Crystal record: InBiS2 (P2/c)

This crystal was modelled from AlBiS2 (P2/c) by replacing Al by In.

The geometry is from r2SCAN (our DFT code, 500 eV cutoff) under symmetry constraints. Values from PBEsol (our DFT code) and the machine-learned potential PET-OMat-S follow a separate relaxation.

Computing times, on virtual CPUs of a shared AMD EPYC server
Method | k-points | One run
r2SCAN (our DFT code) | 5×11×7 | 97 s on 1 CPU
r2SCAN (GPAW) | 5×11×7 | not given
PBEsol (our DFT code) | 5×11×7 | 67 s on 1 CPU
SCAN (VASP) | 5×11×7 | not given
OFR2 (VASP) | 5×11×7 | not given
HSE06 (our DFT code) | 4×9×6 | 78 s on 6 CPUs
PET-OMat-S | n/a | under 1 s on 1 CPU
One run is the wall time to compute the 8-atom cell from scratch, at fixed geometry with those k-points, plus any analysis of its bands, orbitals and charges, which differs between methods.

A machine-learned potential finds that this structure, once disturbed, distorts and gains at least 12 meV per atom. The formation energy's elemental references include the S8 molecule. The density of states is a broadened average over interpolated bands, and can be 20% or more from the value at the Fermi level itself.

data_InBiS2
_symmetry_space_group_name_H-M 'P2/c'
_symmetry_Int_Tables_number 13
_cell_length_a 8.71
_cell_length_b 3.738
_cell_length_c 6.539
_cell_angle_alpha 90
_cell_angle_beta 104.34
_cell_angle_gamma 90
loop_
_atom_site_label
_atom_site_fract_x
_atom_site_fract_y
_atom_site_fract_z
In1 0.5 0.7486 0.25
S1 0.3279 0.2439 0.3606
Bi1 0 0.1763 0.25

Method | Formation energy (eV/atom) | Volume per atom (Å³) | Density of states at E_F (states/eV per atom)
r2SCAN | −0.556 | 25.78 | 0.13
PBEsol | −0.442 | 25.18 | 0.13
PET-OMat-S | −0.387 | 26.45 | n/a

It has no band gap in r2SCAN, and the states at the Fermi level are mainly Bi p. It has none in HSE06 either.

At 0 K, PET-OMat-S finds a vibration that is very soft or unstable.